Relaxed structures: Pd16Al15Ga

A second Ga atom was put on Al sites at different distances from the first, in Ga-doped PdAl. All runs used one cell of 32 atoms, in which the atoms and the lattice relaxed.

Pd16Al15Ga (Fm-3m), relaxed in r2SCAN:
{"group": "Fm-3m", "cell": {"a": 12.211}, "sites": [["Al", "4a", 0, 0, 0], ["Al", "8c", 0.25, 0.25, 0.25], ["Al", "24d", 0, 0.25, 0.25], ["Al", "24e", 0, 0, 0.2495], ["Ga", "4b", 0, 0, 0.5], ["Pd", "32f", 0.1249, 0.1249, 0.1249], ["Pd", "32f", 0.1256, 0.1256, 0.3744]]}

Pd16Al15Ga (Fm-3m), relaxed in PBEsol:
{"group": "Fm-3m", "cell": {"a": 12.174}, "sites": [["Al", "4a", 0, 0, 0], ["Al", "8c", 0.25, 0.25, 0.25], ["Al", "24d", 0, 0.25, 0.25], ["Al", "24e", 0, 0, 0.2496], ["Ga", "4b", 0, 0, 0.5], ["Pd", "32f", 0.1249, 0.1249, 0.1249], ["Pd", "32f", 0.1255, 0.1255, 0.3745]]}

Pd16Al15Ga (Fm-3m), relaxed in r2SCAN+D3(BJ):
{"group": "Fm-3m", "cell": {"a": 12.143}, "sites": [["Al", "4a", 0, 0, 0], ["Al", "8c", 0.25, 0.25, 0.25], ["Al", "24d", 0, 0.25, 0.25], ["Al", "24e", 0, 0, 0.2496], ["Ga", "4b", 0, 0, 0.5], ["Pd", "32f", 0.1249, 0.1249, 0.1249], ["Pd", "32f", 0.1256, 0.1256, 0.3744]]}

Pd8Al7Ga (I4/mmm), close pair, relaxed in r2SCAN:
{"group": "I4/mmm", "cell": {"a": 8.634, "c": 12.226}, "sites": [["Al", "4e", 0, 0, 0.3755], ["Al", "8g", 0, 0.5, 0.1249], ["Al", "16m", 0.2496, 0.2496, 0.375], ["Ga", "4e", 0, 0, 0.1261], ["Pd", "8i", 0, 0.252, 0], ["Pd", "8j", 0, 0.2495, 0.5], ["Pd", "16n", 0, 0.2511, 0.2509]]}

Pd8Al7Ga (I4/mmm), close pair, relaxed in PBEsol:
{"group": "I4/mmm", "cell": {"a": 8.607, "c": 12.189}, "sites": [["Al", "4e", 0, 0, 0.3755], ["Al", "8g", 0, 0.5, 0.1248], ["Al", "16m", 0.2497, 0.2497, 0.375], ["Ga", "4e", 0, 0, 0.126], ["Pd", "8i", 0, 0.2516, 0], ["Pd", "8j", 0, 0.2496, 0.5], ["Pd", "16n", 0, 0.251, 0.2509]]}

Pd8Al7Ga (I4/mmm), close pair, relaxed in r2SCAN+D3(BJ):
{"group": "I4/mmm", "cell": {"a": 8.587, "c": 12.155}, "sites": [["Al", "4e", 0, 0, 0.3755], ["Al", "8g", 0, 0.5, 0.1249], ["Al", "16m", 0.2496, 0.2496, 0.375], ["Ga", "4e", 0, 0, 0.126], ["Pd", "8i", 0, 0.2519, 0], ["Pd", "8j", 0, 0.2495, 0.5], ["Pd", "16n", 0, 0.251, 0.2509]]}

Pd8Al7Ga (Cmmm), middle pair, relaxed in r2SCAN:
{"group": "Cmmm", "cell": {"a": 8.636, "b": 12.226, "c": 4.316}, "sites": [["Al", "2b", 0, 0.5, 0], ["Al", "4f", 0.25, 0.25, 0.5], ["Al", "4h", 0.2491, 0.5, 0.5], ["Al", "4i", 0, 0.2505, 0], ["Ga", "2a", 0, 0, 0], ["Pd", "4j", 0, 0.1263, 0.5], ["Pd", "4j", 0, 0.3753, 0.5], ["Pd", "8p", 0.2485, 0.3746, 0]]}

Pd8Al7Ga (Cmmm), middle pair, relaxed in PBEsol:
{"group": "Cmmm", "cell": {"a": 8.608, "b": 12.189, "c": 4.303}, "sites": [["Al", "2b", 0, 0.5, 0], ["Al", "4f", 0.25, 0.25, 0.5], ["Al", "4h", 0.2493, 0.5, 0.5], ["Al", "4i", 0, 0.2504, 0], ["Ga", "2a", 0, 0, 0], ["Pd", "4j", 0, 0.1262, 0.5], ["Pd", "4j", 0, 0.3753, 0.5], ["Pd", "8p", 0.2486, 0.3746, 0]]}

Pd8Al7Ga (Cmmm), middle pair, relaxed in r2SCAN+D3(BJ):
{"group": "Cmmm", "cell": {"a": 8.588, "b": 12.155, "c": 4.293}, "sites": [["Al", "2b", 0, 0.5, 0], ["Al", "4f", 0.25, 0.25, 0.5], ["Al", "4h", 0.2492, 0.5, 0.5], ["Al", "4i", 0, 0.2504, 0], ["Ga", "2a", 0, 0, 0], ["Pd", "4j", 0, 0.1263, 0.5], ["Pd", "4j", 0, 0.3753, 0.5], ["Pd", "8p", 0.2485, 0.3746, 0]]}

Pd8Al7Ga (Fd-3m), far pair, relaxed in r2SCAN:
{"group": "Fd-3m", "origin": 2, "cell": {"a": 12.215}, "sites": [["Al", "8a", 0.125, 0.125, 0.125], ["Al", "48f", 0.1245, 0.375, 0.375], ["Ga", "8b", 0.125, 0.125, 0.625], ["Pd", "16c", 0, 0, 0], ["Pd", "16d", 0, 0, 0.5], ["Pd", "32e", 0.0007, 0.0007, 0.2493]]}

Pd8Al7Ga (Fd-3m), far pair, relaxed in PBEsol:
{"group": "Fd-3m", "origin": 2, "cell": {"a": 12.179}, "sites": [["Al", "8a", 0.125, 0.125, 0.125], ["Al", "48f", 0.1246, 0.375, 0.375], ["Ga", "8b", 0.125, 0.125, 0.625], ["Pd", "16c", 0, 0, 0], ["Pd", "16d", 0, 0, 0.5], ["Pd", "32e", 0.0007, 0.0007, 0.2493]]}

Pd8Al7Ga (Fd-3m), far pair, relaxed in r2SCAN+D3(BJ):
{"group": "Fd-3m", "origin": 2, "cell": {"a": 12.147}, "sites": [["Al", "8a", 0.125, 0.125, 0.125], ["Al", "48f", 0.1246, 0.375, 0.375], ["Ga", "8b", 0.125, 0.125, 0.625], ["Pd", "16c", 0, 0, 0], ["Pd", "16d", 0, 0, 0.5], ["Pd", "32e", 0.0007, 0.0007, 0.2493]]}
